Computed properties of LaCuGa (Imm2)

LaCuGa was modelled from LaPdGa (Imm2) by replacing Pd by Cu.

We optimised the atoms and lattice with plane-wave r2SCAN in our DFT code, keeping the symmetry. For comparison we relaxed it with PBEsol (our DFT code).

Computing times, on virtual CPUs of a shared AMD EPYC server
Method | k-points | One run
r2SCAN (our DFT code) | 10×10×10 | 2.8 min on 1 CPU
PBEsol (our DFT code) | 10×10×10 | 77 s on 1 CPU
r2SCAN+SOC (our DFT code) | 10×10×10 | 1.9 min on 4 CPUs
r2SCAN-L (VASP) | 10×10×10 | not given
HSE06 (our DFT code) | 8×8×8 | 2.2 min on 8 CPUs
HISS (our DFT code) | 8×8×8 | 2.4 min on 8 CPUs
One run is the wall time to compute the 6-atom cell from scratch, at fixed geometry with those k-points, plus any analysis of its bands, orbitals and charges, which differs between methods.

The plasma energy is the unscreened one, from the bands' slopes on the Fermi surface, which was sampled on a fine grid of its own, and not on the k-mesh. It is not the plasmon's energy, which is shifted by transitions between bands. Among metals that have been measured, Drude fits to optical data mostly come within 10% of such values for simple and noble metals. They are up to about 40% lower for transition metals and their compounds, and lower still for strongly correlated ones. The mean over directions is a root mean square. The resistivity is only the part that phonons cause in a perfect, ordered crystal, by the Boltzmann equation with harmonic phonons and no thermal expansion. In tests, half of 74 compounds measured 1.1 to 2 times r2SCAN's value, or 1.2 to 2.1 times PBEsol's, in part from their defects. A quarter measured more, carbides often several times as much, and a few about a third less than was computed. The mean over directions is the inverse of the mean conductivity, and is near a polycrystal's value.

Method | Formation energy (eV/atom) | Volume per atom (Å³) | Resistivity from phonons at 300 K (mean over directions), in μΩ cm | Drude plasma energy (mean over directions), in eV
r2SCAN | −0.511 | 21.44 | 65.4 | 2.57
PBEsol | −0.467 | 20.43 | 64.5 | 2.77

It has no band gap in r2SCAN. It has none in HSE06 or HISS either.

At 0 K, r2SCAN finds no imaginary vibration in a supercell of 384 atoms.

The crystal is orthorhombic (Imm2). Its primitive cell in fractional coordinates:
a, b, c = 5.796, 5.796, 5.796 Å; α, β, γ = 134.16°, 100.1°, 97.35°
Ga 0.5897 0.2834 0.3063
Ga 0.9771 0.2834 0.6937
Cu 0.8327 0.6166 0.216
Cu 0.4006 0.6166 0.784
La 0.9852 0.9852 0
La 0.4217 0.9217 0.5